Relaxed structures: Cd2Zn2S3Te

Films of Cd2Zn2S3Te with (11-20) faces were cut to different thicknesses. Each has the bulk's composition, and bare surfaces. Indices refer to the conventional cell of the ordered crystal (R3m). The in-plane lattice was held at the bulk's, and all atoms relaxed.

The (11-20) surface of Cd2Zn2S3Te (R3m), 4.0 Å film, relaxed in r2SCAN:
16
Lattice="13.8193 -0.0056 0 -1.1991 6.9564 0 0 0 15.019" pbc="T T F"
Te 10.826 3.331 5.832
S 1.011 1.301 6.347
S 6.81 5.167 6.619
S 3.281 6.662 6.656
Cd -0.488 3.165 7.031
Zn 3.11 1.44 7.177
Cd 9.227 5.116 7.25
Zn 5.44 6.844 7.307
Zn 6.039 3.366 7.713
Cd 9.826 1.638 7.769
Zn 2.511 4.918 7.842
Cd -1.088 6.643 7.988
S 7.41 1.689 8.4
S 3.881 3.184 8.363
S 0.411 4.779 8.672
Te 10.227 6.809 9.187

The (11-20) surface of Cd2Zn2S3Te (R3m), 4.0 Å film, relaxed in PBEsol:
16
Lattice="13.724 0 0 -1.188 6.8921 0 0 0 15.019" pbc="T T F"
Te 10.755 3.302 5.85
S 1.002 1.304 6.34
S 6.766 5.101 6.591
S 3.262 6.602 6.627
Cd -0.485 3.149 7.048
Zn 3.091 1.435 7.182
Cd 9.159 5.074 7.249
Zn 5.41 6.772 7.301
Zn 6.004 3.326 7.718
Cd 9.753 1.628 7.77
Zn 2.497 4.881 7.837
Cd -1.079 6.595 7.971
S 7.36 1.655 8.428
S 3.856 3.156 8.392
S 0.408 4.75 8.679
Te 10.161 6.748 9.169

The (11-20) surface of Cd2Zn2S3Te (R3m), 6.1 Å film, relaxed in r2SCAN:
24
Lattice="13.8193 -0.0056 0 -1.1991 6.9564 0 0 0 17.0381" pbc="T T F"
Te 10.708 2.929 5.907
S 1.064 1.363 6.337
S 6.599 4.886 6.56
S 3.235 6.621 6.599
Cd -0.488 3.267 6.748
Cd 9.063 4.996 6.659
Zn 3.209 1.538 7.006
Zn 5.442 6.774 7.065
Cd 0.47 0.189 8.519
S 7.367 1.503 8.519
Cd 9.944 2.024 8.519
S 3.848 3.185 8.519
Zn 6.174 3.639 8.519
S 0.391 4.851 8.519
Zn 2.704 5.338 8.519
Te 10.29 6.642 8.519
Zn 3.209 1.538 10.032
Zn 5.442 6.774 9.973
Cd -0.488 3.267 10.29
Cd 9.063 4.996 10.38
S 3.235 6.621 10.439
S 6.599 4.886 10.478
S 1.064 1.363 10.701
Te 10.708 2.929 11.131

The (11-20) surface of Cd2Zn2S3Te (R3m), 6.1 Å film, relaxed in PBEsol:
24
Lattice="13.724 0 0 -1.188 6.8921 0 0 0 17.0381" pbc="T T F"
Te 10.639 2.903 5.932
S 1.047 1.343 6.34
S 6.559 4.831 6.559
S 3.213 6.554 6.597
Cd 9.005 4.947 6.7
Cd -0.487 3.232 6.784
Zn 3.18 1.524 7.029
Zn 5.409 6.709 7.085
Cd 0.465 0.201 8.519
S 7.324 1.5 8.519
Cd 9.87 2.028 8.519
S 3.827 3.168 8.519
Zn 6.143 3.612 8.519
S 0.39 4.819 8.519
Zn 2.694 5.299 8.519
Te 10.223 6.607 8.519
Zn 3.18 1.524 10.009
Zn 5.409 6.709 9.953
Cd -0.487 3.232 10.254
Cd 9.005 4.947 10.338
S 3.213 6.554 10.441
S 6.559 4.831 10.48
S 1.047 1.343 10.698
Te 10.639 2.903 11.107

The (11-20) surface of Cd2Zn2S3Te (R3m), 8.1 Å film, relaxed in r2SCAN:
32
Lattice="13.8193 -0.0056 0 -1.1991 6.9564 0 0 0 19.0571" pbc="T T F"
Te 10.747 3.002 5.663
S 1.097 1.383 6.311
S 6.581 4.869 6.621
Cd 9.057 4.91 6.714
S 3.228 6.615 6.656
Cd -0.528 3.217 6.795
Zn 3.193 1.514 7.149
Zn 5.408 6.728 7.224
Cd 9.843 1.918 8.103
Cd 0.382 0.079 8.326
Zn 6.166 3.577 8.492
S 0.385 4.803 8.53
Zn 2.685 5.26 8.453
Te 10.21 6.612 8.543
S 7.34 1.466 8.587
S 3.84 3.14 8.636
S 3.241 6.618 10.421
S 0.984 1.325 10.527
Te 10.809 3.133 10.514
S 6.741 4.944 10.47
Zn 6.765 0.099 10.566
Zn 3.285 1.782 10.604
Cd -0.218 3.557 10.731
Cd 9.243 5.397 10.954
Zn 6.008 3.25 11.833
Zn 2.594 4.992 11.908
Cd 9.657 1.432 12.343
Cd -1.128 6.696 12.262
S 7.18 1.391 12.436
S 3.827 3.136 12.401
S 0.497 4.862 12.746
Te 10.147 6.48 13.394

The (11-20) surface of Cd2Zn2S3Te (R3m), 8.1 Å film, relaxed in PBEsol:
32
Lattice="13.724 0 0 -1.188 6.8921 0 0 0 19.0571" pbc="T T F"
Te 10.683 2.987 5.69
S 1.08 1.362 6.326
S 6.543 4.814 6.629
S 3.206 6.547 6.66
Cd -0.526 3.182 6.835
Cd 9.002 4.86 6.774
Zn 3.165 1.497 7.178
Zn 5.375 6.66 7.249
Cd 9.772 1.912 8.1
Cd 0.37 0.087 8.34
Zn 6.134 3.547 8.505
S 0.379 4.768 8.541
Zn 2.67 5.218 8.465
S 7.299 1.456 8.598
S 3.817 3.119 8.648
Te 10.139 6.567 8.575
S 3.223 6.565 10.409
S 0.973 1.321 10.516
Te 10.733 3.121 10.482
S 6.705 4.902 10.459
Zn 6.728 0.101 10.552
Zn 3.264 1.772 10.592
Cd -0.224 3.533 10.717
Cd 9.178 5.358 10.957
Zn 5.969 3.214 11.808
Zn 2.571 4.943 11.879
Cd -1.12 6.628 12.222
Cd 9.596 1.414 12.284
S 7.137 1.368 12.428
S 3.8 3.101 12.397
S 0.486 4.808 12.731
Te 10.089 6.433 13.367

The (11-20) surface of Cd2Zn2S3Te (R3m), 10.1 Å film, relaxed in r2SCAN:
40
Lattice="13.8193 -0.0056 0 -1.1991 6.9564 0 0 0 21.0762" pbc="T T F"
Te 10.725 2.91 5.621
S 1.107 1.384 6.311
Cd 9.003 4.835 6.543
Cd -0.543 3.209 6.729
S 6.537 4.823 6.666
S 3.214 6.606 6.727
Zn 3.19 1.523 7.167
Zn 5.398 6.704 7.257
Cd 9.835 1.891 8.12
Te 10.244 6.584 8.26
Cd 0.414 0.093 8.36
S 0.391 4.805 8.459
S 7.329 1.447 8.624
Zn 6.153 3.573 8.591
Zn 2.694 5.28 8.567
S 3.835 3.143 8.665
Zn 6.779 0.102 10.538
S 1.017 1.324 10.538
Zn 3.317 1.778 10.538
Te 10.74 3.054 10.538
Cd -0.295 3.523 10.538
S 6.665 4.894 10.538
Cd 9.172 5.377 10.538
S 3.237 6.584 10.538
S 3.835 3.143 12.411
S 7.329 1.447 12.452
Zn 6.153 3.573 12.485
Zn 2.694 5.28 12.509
S 0.391 4.805 12.617
Cd 0.414 0.093 12.716
Te 10.244 6.584 12.816
Cd 9.835 1.891 12.957
Zn 5.398 6.704 13.819
Zn 3.19 1.523 13.909
Cd -0.543 3.209 14.347
S 3.214 6.606 14.349
S 6.537 4.823 14.41
Cd 9.003 4.835 14.533
S 1.107 1.384 14.766
Te 10.725 2.91 15.455

The (11-20) surface of Cd2Zn2S3Te (R3m), 10.1 Å film, relaxed in PBEsol:
40
Lattice="13.724 0 0 -1.188 6.8921 0 0 0 21.0762" pbc="T T F"
Te 10.661 2.886 5.668
S 1.09 1.36 6.332
Cd 8.947 4.784 6.608
S 6.495 4.769 6.677
S 3.192 6.538 6.739
Cd -0.54 3.172 6.782
Zn 3.159 1.505 7.203
Zn 5.366 6.64 7.29
Cd 9.764 1.89 8.142
Te 10.174 6.54 8.29
Cd 0.404 0.099 8.381
S 0.388 4.768 8.479
S 7.286 1.442 8.642
Zn 6.119 3.544 8.604
Zn 2.681 5.236 8.584
S 3.812 3.121 8.681
Zn 6.74 0.102 10.538
S 1.004 1.318 10.538
Zn 3.293 1.764 10.538
Te 10.669 3.033 10.538
Cd -0.298 3.497 10.538
S 6.627 4.85 10.538
Cd 9.109 5.332 10.538
S 3.22 6.527 10.538
S 7.286 1.442 12.435
S 3.812 3.121 12.395
Zn 6.119 3.544 12.472
Zn 2.681 5.236 12.492
S 0.388 4.768 12.597
Cd 0.404 0.099 12.696
Te 10.174 6.54 12.786
Cd 9.764 1.89 12.935
Zn 5.366 6.64 13.786
Zn 3.159 1.505 13.873
Cd -0.54 3.172 14.294
S 3.192 6.538 14.338
S 6.495 4.769 14.399
Cd 8.947 4.784 14.468
S 1.09 1.36 14.744
Te 10.661 2.886 15.409
